Computed properties of YSi2NbO8 (I-4m2)

This crystal was modelled from ScSi2NbO8 (I-4m2; itself made from ZrSiO4 by substitution) by replacing Sc by Y.

How was it computed?
Quantum ESPRESSO relaxed the cell in PBE, with PseudoDojo 0.4.1 norm-conserving PBE pseudopotentials, cutoffs of 90 Ry for the orbitals and 360 Ry for the density, and Gaussian smearing of 0.02 eV. That geometry also served for r2SCAN (GPAW). A copy was also relaxed with the machine-learned potential MACE-MPA-0.

Computing times, on virtual CPUs of a shared server
Method | k-points | One run
PBE (Quantum ESPRESSO) | 6×6×6 | 2.5 min on 8 CPUs
r2SCAN (GPAW) | 6×6×6 | not given
MACE-MPA-0 | n/a | under 1 s on 1 CPU
One run is the wall time to compute the 12-atom cell from scratch, at fixed geometry with those k-points, plus any analysis of its bands, orbitals and charges, which differs between methods.

In PBE, the valence edge lies off the points of symmetry and was only roughly located, which at times puts the hole mass 10% or more off.

Where are the atoms?
Tetragonal, I-4m2 (No. 119), with a = 6.733 Å, c = 5.978 Å
O 8i (0, 0.194, 0.331), 8i (0.327, 0, 0.059)
Si 2b (0, 0, 1/2), 2d (1/2, 0, 1/4)
Y 2a (0, 0, 0)
Nb 2c (0, 1/2, 1/4)

Y has 8 O at 2.23 to 2.37 Å; Nb has 8 O at 2.12 to 2.18 Å; Si has 4 O at 1.63 to 1.65 Å.

What is known of its stability?
At 0 K, MACE-MPA-0 finds no imaginary vibration at the zone centre.

What does the calculation predict?
Band gap (eV): PBE gives 2.63, r2SCAN gives 3.01
Formation energy (eV/atom): PBE gives −2.863, MACE-MPA-0 gives −3.003
Volume per atom (Å³): PBE gives 11.29, MACE-MPA-0 gives 11.54
Bulk modulus (GPa): MACE-MPA-0 gives 183
Harmonic-mean hole mass (m_e): PBE gives 2.51

In PBE the gap is indirect; the valence edge is mainly O p; the conduction edge is mainly Nb d.